Relaxed structures: LiAc4HgGe2

In LiAc4HgGe2, one Hg atom in 4 was replaced by Mg, Al or Zn. All runs used one cell of 32 atoms, in which the atoms and the lattice relaxed.

LiAc4HgGe2 (R-3m), relaxed in PBEsol:
{"group": "R-3m", "cell": {"a": 5.498, "c": 27.036}, "sites": [["Ac", "6c", 0, 0, 0.1226], ["Ac", "6c", 0, 0, 0.3727], ["Ge", "6c", 0, 0, 0.245], ["Hg", "3a", 0, 0, 0], ["Li", "3b", 0, 0, 0.5]]}

Mg substituting for Hg in LiAc4HgGe2 (R-3m), 1 in 4, relaxed in r2SCAN:
{"group": "R-3m", "cell": {"a": 11.179, "c": 27.515}, "sites": [["Ac", "6c", 0, 0, 0.1235], ["Ac", "6c", 0, 0, 0.3739], ["Ac", "18h", 0.0032, 0.5016, 0.1226], ["Ac", "18h", 0.0053, 0.5027, 0.3725], ["Ge", "6c", 0, 0, 0.2437], ["Ge", "18h", 0.0043, 0.5021, 0.7547], ["Hg", "9e", 0, 0.5, 0], ["Li", "3b", 0, 0, 0.5], ["Li", "9d", 0, 0.5, 0.5], ["Mg", "3a", 0, 0, 0]]}

Mg substituting for Hg in LiAc4HgGe2 (R-3m), 1 in 4, relaxed in PBEsol:
{"group": "R-3m", "cell": {"a": 10.999, "c": 27.019}, "sites": [["Ac", "6c", 0, 0, 0.1242], ["Ac", "6c", 0, 0, 0.3742], ["Ac", "18h", 0.0026, 0.5013, 0.1231], ["Ac", "18h", 0.0049, 0.5025, 0.3734], ["Ge", "6c", 0, 0, 0.2449], ["Ge", "18h", 0.0041, 0.5021, 0.7538], ["Hg", "9e", 0, 0.5, 0], ["Li", "3b", 0, 0, 0.5], ["Li", "9d", 0, 0.5, 0.5], ["Mg", "3a", 0, 0, 0]]}

Al substituting for Hg in LiAc4HgGe2 (R-3m), 1 in 4, relaxed in r2SCAN (doubtful: the cells may differ in a second way, such as a distortion that only some of them made, so their differences needn't come from the stated change):
{"group": "R-3m", "cell": {"a": 11.273, "c": 27.404}, "sites": [["Ac", "6c", 0, 0, 0.1165], ["Ac", "6c", 0, 0, 0.3598], ["Ac", "18h", 0.0011, 0.5006, 0.8826], ["Ac", "18h", 0.0057, 0.5028, 0.6388], ["Al", "3a", 0, 0, 0], ["Ge", "6c", 0, 0, 0.2367], ["Ge", "18h", 0.0023, 0.5011, 0.2374], ["Hg", "9e", 0, 0.5, 0], ["Li", "3b", 0, 0, 0.5], ["Li", "9d", 0, 0.5, 0.5]]}

Al substituting for Hg in LiAc4HgGe2 (R-3m), 1 in 4, relaxed in PBEsol:
{"group": "R-3m", "cell": {"a": 10.997, "c": 26.999}, "sites": [["Ac", "6c", 0, 0, 0.1205], ["Ac", "6c", 0, 0, 0.3709], ["Ac", "18h", 0.0022, 0.5011, 0.8779], ["Ac", "18h", 0.0067, 0.5034, 0.6284], ["Al", "3a", 0, 0, 0], ["Ge", "6c", 0, 0, 0.244], ["Ge", "18h", 0.0046, 0.5023, 0.2438], ["Hg", "9e", 0, 0.5, 0], ["Li", "3b", 0, 0, 0.5], ["Li", "9d", 0, 0.5, 0.5]]}

Zn substituting for Hg in LiAc4HgGe2 (R-3m), 1 in 4, relaxed in r2SCAN:
{"group": "R-3m", "cell": {"a": 11.166, "c": 27.392}, "sites": [["Ac", "6c", 0, 0, 0.1188], ["Ac", "6c", 0, 0, 0.3693], ["Ac", "18h", 0.0022, 0.5011, 0.8789], ["Ac", "18h", 0.008, 0.504, 0.6304], ["Ge", "6c", 0, 0, 0.242], ["Ge", "18h", 0.0023, 0.5012, 0.2428], ["Hg", "9e", 0, 0.5, 0], ["Li", "3b", 0, 0, 0.5], ["Li", "9d", 0, 0.5, 0.5], ["Zn", "3a", 0, 0, 0]]}

Zn substituting for Hg in LiAc4HgGe2 (R-3m), 1 in 4, relaxed in PBEsol:
{"group": "R-3m", "cell": {"a": 10.975, "c": 26.93}, "sites": [["Ac", "6c", 0, 0, 0.1203], ["Ac", "6c", 0, 0, 0.3712], ["Ac", "18h", 0.0022, 0.5011, 0.8777], ["Ac", "18h", 0.0073, 0.5037, 0.6282], ["Ge", "6c", 0, 0, 0.2446], ["Ge", "18h", 0.0021, 0.501, 0.2447], ["Hg", "9e", 0, 0.5, 0], ["Li", "3b", 0, 0, 0.5], ["Li", "9d", 0, 0.5, 0.5], ["Zn", "3a", 0, 0, 0]]}
